Relaxed structures: BaRu2As2

The amount of Cr in BaRu2As2 was varied, by putting it in place of one Ru atom in cells of 25 and 10 atoms. In each cell the atoms and the lattice relaxed.

Cr substituting for Ru in BaRu2As2 (I4/mmm), 10% Cr, spin-polarized, relaxed in PBEsol (VASP):
{"group": "I-4", "cell": {"a": 9.212, "c": 12.213}, "sites": [["As", "4e", 0, 0, 0.1487], ["As", "8g", 0.0988, 0.7003, 0.3554], ["As", "8g", 0.102, 0.6997, 0.6483], ["Ba", "2b", 0, 0, 0.5], ["Ba", "8g", 0.1001, 0.701, 0.9986], ["Cr", "2c", 0, 0.5, 0.25], ["Ru", "2d", 0, 0.5, 0.75], ["Ru", "8g", 0.1, 0.2031, 0.2493], ["Ru", "8g", 0.1001, 0.1986, 0.7477]]}

Cr substituting for Ru in BaRu2As2 (I4/mmm), 25% Cr, spin-polarized, relaxed in PBEsol (VASP) (doubtful):
10
Lattice="0 -4.1039 4.1039 0 4.108 4.108 -6.1373 2.052 -2.052" pbc="T T T"
As -4.344 0 0.004
Ba 0 0.01 0.01
Ru -3.069 2.053 0.001
As -1.793 -2.048 2.052
Ru -3.069 0.001 2.053
As -1.793 2.05 2.054
Cr -3.069 4.107 2.055
As -4.344 0.002 4.102
Ba 0 -0.008 4.096
Ru -3.069 2.055 4.107
